Cubic In2Ir2O7 from first principles

This crystal was modelled from Y2Ir2O7 (Fd-3m) by replacing Y by In.

PBEsol: plane-wave DFT (our DFT code), gave the structure
HSE06: hybrid DFT (our DFT code), relaxed for itself
SevenNet-l3i5: machine-learned potential, relaxed for itself
r2SCAN: meta-GGA DFT (our DFT code), relaxed for itself

Computing times, on virtual CPUs of a shared AMD EPYC server
Method | k-points | One run
PBEsol (our DFT code) | 6×6×6 | 33 s on 1 CPU
r2SCAN (our DFT code) | 6×6×6 | 29 s on 1 CPU
r2SCAN-L (VASP) | 6×6×6 | not given
HSE06 (our DFT code) | 6×6×6 | 42 s on 12 CPUs
SevenNet-l3i5 | n/a | under 1 s on 1 CPU
One run is the wall time to compute the 22-atom cell from scratch, at fixed geometry with those k-points, plus any analysis of its bands, orbitals and charges, which differs between methods.

HSE06 tends to make a metal's bands too wide and its moments too large, so a GGA is often nearer to measurement. The density of states is a broadened average over interpolated bands, and can be 20% or more from the value at the Fermi level itself.

{"space_group": "Fd-3m (No. 227, origin choice 1)", "abc_angstrom": [10.009, 10.009, 10.009], "angles": [90, 90, 90], "sites": [["O", "8a", 0, 0, 0], ["O", "48f", 0, 0, 0.2896], ["In", "16c", 0.125, 0.125, 0.125], ["Ir", "16d", 0.125, 0.125, 0.625]]}

At 0 K, PBEsol finds no imaginary vibration at the zone centre.

Property | PBEsol | HSE06 | SevenNet-l3i5 | r2SCAN
Formation energy (eV/atom) | −1.196 | −1.068 | −1.160 | −1.299
Volume per atom (Å³) | 11.40 | 11.27 | 11.73 | 11.40
Bulk modulus (GPa) | 204 | n/a | 179 | 215
Density of states within 0.4 eV of E_F (states/eV per atom) | 0.62 | 0.45 | n/a | 0.61
Shear modulus (GPa) | 92 | n/a | 81 | 94
Debye temperature from elasticity (K) | 457 | n/a | 430 | 463

It has no band gap in PBEsol, and the states at the Fermi level are mainly Ir d and O p. It has none in HSE06 either.

The measured lattice constant a is 9.9884 Å at 295 K (Krajewska et al., 2020), while PBEsol gives 10.009 Å. The measured volume per atom is 11.32 Å³ at 295 K (Krajewska et al., 2020), while PBEsol gives 11.40 Å³.